Relaxed structures: TiPt3S8

In TiPt3S8, every Ti atom was replaced by Sn or Hf. Each began in the structure of TiPt3S8, and the atoms and the lattice relaxed within its symmetry.

TiPt3S8 (P-3m1), relaxed in HSE06+D3(BJ) (VASP):
{"group": "P-3m1", "cell": {"a": 3.486, "c": 20.051}, "sites": [["Pt", "1a", 0, 0, 0], ["Pt", "2c", 0, 0, 0.2402], ["S", "2d", "1/3", "2/3", 0.0609], ["S", "2d", "1/3", "2/3", 0.3015], ["S", "2d", "1/3", "2/3", 0.5673], ["S", "2d", "1/3", "2/3", 0.8205], ["Ti", "1b", 0, 0, 0.5]]}

SnPt3S8 (P-3m1), relaxed in rVV10 (our DFT code):
{"group": "P-3m1", "cell": {"a": 3.65, "c": 20.985}, "sites": [["Pt", "1a", 0, 0, 0], ["Pt", "2c", 0, 0, 0.2369], ["S", "2d", "1/3", "2/3", 0.0585], ["S", "2d", "1/3", "2/3", 0.2957], ["S", "2d", "1/3", "2/3", 0.5725], ["S", "2d", "1/3", "2/3", 0.8214], ["Sn", "1b", 0, 0, 0.5]]}

SnPt3S8 (P-3m1), relaxed in HSE06+D3(BJ) (VASP):
{"group": "P-3m1", "cell": {"a": 3.546, "c": 19.977}, "sites": [["Pt", "1a", 0, 0, 0], ["Pt", "2c", 0, 0, 0.2323], ["S", "2d", "1/3", "2/3", 0.0595], ["S", "2d", "1/3", "2/3", 0.2923], ["S", "2d", "1/3", "2/3", 0.574], ["S", "2d", "1/3", "2/3", 0.8269], ["Sn", "1b", 0, 0, 0.5]]}

HfPt3S8 (P-3m1), relaxed in rVV10 (our DFT code):
{"group": "P-3m1", "cell": {"a": 3.63, "c": 21.115}, "sites": [["Hf", "1b", 0, 0, 0.5], ["Pt", "1a", 0, 0, 0], ["Pt", "2c", 0, 0, 0.2376], ["S", "2d", "1/3", "2/3", 0.0587], ["S", "2d", "1/3", "2/3", 0.2966], ["S", "2d", "1/3", "2/3", 0.5698], ["S", "2d", "1/3", "2/3", 0.8208]]}

HfPt3S8 (P-3m1), relaxed in HSE06+D3(BJ) (VASP):
{"group": "P-3m1", "cell": {"a": 3.533, "c": 19.996}, "sites": [["Hf", "1b", 0, 0, 0.5], ["Pt", "1a", 0, 0, 0], ["Pt", "2c", 0, 0, 0.2338], ["S", "2d", "1/3", "2/3", 0.0598], ["S", "2d", "1/3", "2/3", 0.294], ["S", "2d", "1/3", "2/3", 0.573], ["S", "2d", "1/3", "2/3", 0.8257]]}

HfPt3S8 (P-3m1), held on the lattice of TiPt3S8, relaxed in r2SCAN+D3(BJ) (our DFT code):
{"group": "P-3m1", "cell": {"a": 3.517, "c": 21.226}, "sites": [["Hf", "1b", 0, 0, 0.5], ["Pt", "1a", 0, 0, 0], ["Pt", "2c", 0, 0, 0.2387], ["S", "2d", "1/3", "2/3", 0.0583], ["S", "2d", "1/3", "2/3", 0.2973], ["S", "2d", "1/3", "2/3", 0.5699], ["S", "2d", "1/3", "2/3", 0.8194]]}

HfPt3S8 (P-3m1), held on the lattice of TiPt3S8, relaxed in rVV10 (our DFT code):
{"group": "P-3m1", "cell": {"a": 3.584, "c": 20.999}, "sites": [["Hf", "1b", 0, 0, 0.5], ["Pt", "1a", 0, 0, 0], ["Pt", "2c", 0, 0, 0.2385], ["S", "2d", "1/3", "2/3", 0.0599], ["S", "2d", "1/3", "2/3", 0.2987], ["S", "2d", "1/3", "2/3", 0.571], ["S", "2d", "1/3", "2/3", 0.8212]]}

HfPt3S8 (P-3m1), held on the lattice of TiPt3S8, relaxed in HSE06+D3(BJ) (VASP):
{"group": "P-3m1", "cell": {"a": 3.486, "c": 20.048}, "sites": [["Hf", "1b", 0, 0, 0.5], ["Pt", "1a", 0, 0, 0], ["Pt", "2c", 0, 0, 0.235], ["S", "2d", "1/3", "2/3", 0.0608], ["S", "2d", "1/3", "2/3", 0.2963], ["S", "2d", "1/3", "2/3", 0.5737], ["S", "2d", "1/3", "2/3", 0.8254]]}
